Relaxed structures: Cs2PuO2Cl4

Films of Cs2PuO2Cl4 with (001) faces were cut to different thicknesses. Each has the bulk's composition, and bare surfaces. The in-plane lattice was held at the bulk's, and all atoms relaxed.

The (001) surface of Cs2PuO2Cl4 (C2/m), 5.9 Å film, spin-polarized, relaxed in PBEsol (doubtful: the run may have ended in a false, metastable or unconverged electronic or spin state):
9
Lattice="7.1487 0 0 -3.2778 6.3529 0 0 0 15.9697" pbc="T T F"
Cl -0.38 2.422 6.439
Cl 1.544 5.58 6.439
Cs 3.172 2.423 6.742
O -2.497 5.877 7.106
Pu 6.629 0.316 7.985
O 5.33 1.108 8.864
Cs -0.339 4.562 9.228
Cl 1.289 1.406 9.531
Cl 3.212 4.563 9.531

The (001) surface of Cs2PuO2Cl4 (C2/m), 11.8 Å film, spin-polarized, relaxed in PBEsol:
18
Lattice="7.1487 0 0 -3.2778 6.3529 0 0 0 21.8803" pbc="T T F"
Cl -0.38 2.42 6.469
Cl 1.546 5.581 6.469
Cs 3.191 2.411 6.698
O -2.473 5.863 7.102
Pu 6.662 0.297 7.992
O 5.369 1.084 8.878
Cs -0.306 4.542 9.354
Cl 1.391 1.371 9.502
Cl 3.291 4.488 9.502
Cl -0.977 2.814 12.378
Cl 0.922 5.931 12.378
Cs 2.619 2.76 12.526
O -3.056 6.218 13.002
Pu 6.078 0.652 13.888
O 4.787 1.439 14.779
Cs -0.878 4.891 15.182
Cl 0.768 1.721 15.411
Cl 2.694 4.882 15.411

The (001) surface of Cs2PuO2Cl4 (C2/m), 17.7 Å film, spin-polarized, relaxed in PBEsol:
27
Lattice="7.1487 0 0 -3.2778 6.3529 0 0 0 27.7908" pbc="T T F"
Cl -0.356 2.406 6.47
Cl 1.57 5.566 6.47
Cs 3.218 2.395 6.69
O -2.447 5.847 7.092
Pu 6.691 0.279 7.989
O 5.401 1.065 8.88
Cs -0.274 4.522 9.36
Cl 1.425 1.35 9.494
Cl 3.324 4.467 9.494
Cl -0.934 2.78 12.387
Cl 0.972 5.908 12.387
Cs 2.661 2.735 12.51
O -3.042 6.209 12.982
Pu 6.11 0.633 13.895
O 4.836 1.409 14.809
Cs -0.867 4.884 15.281
Cl 0.823 1.71 15.404
Cl 2.728 4.838 15.404
Cl -1.53 3.151 18.297
Cl 0.369 6.268 18.297
Cs 2.068 3.096 18.431
O 6.82 0.2 18.911
Pu 5.53 0.986 19.802
O 4.242 1.771 20.699
Cs -1.424 5.223 21.1
Cl 0.224 2.053 21.321
Cl 2.15 5.212 21.321
